Relaxed structures: Pb2SnTiO6

In Pb2SnTiO6, every Pb atom was replaced by Ge or Ba. Each began in the structure of Pb2SnTiO6, and the atoms and the lattice relaxed within its symmetry.

Ge2SnTiO6 (Fm-3m), unstable to distortion according to a learned potential, relaxed in PBEsol (GPAW):
{"group": "Fm-3m", "cell": {"a": 7.843}, "sites": [["Ge", "8c", 0.25, 0.25, 0.25], ["O", "24e", 0, 0, 0.2446], ["Sn", "4b", 0, 0, 0.5], ["Ti", "4a", 0, 0, 0]]}

Ba2SnTiO6 (Fm-3m), held on the lattice of Pb2SnTiO6, relaxed in r2SCAN (VASP):
{"group": "Fm-3m", "cell": {"a": 8.021}, "sites": [["Ba", "8c", 0.25, 0.25, 0.25], ["O", "24e", 0, 0, 0.2442], ["Sn", "4b", 0, 0, 0.5], ["Ti", "4a", 0, 0, 0]]}

Ba2SnTiO6 (Fm-3m), held on the lattice of Pb2SnTiO6, relaxed in PBEsol (GPAW):
{"group": "Fm-3m", "cell": {"a": 7.99}, "sites": [["Ba", "8c", 0.25, 0.25, 0.25], ["O", "24e", 0, 0, 0.2441], ["Sn", "4b", 0, 0, 0.5], ["Ti", "4a", 0, 0, 0]]}
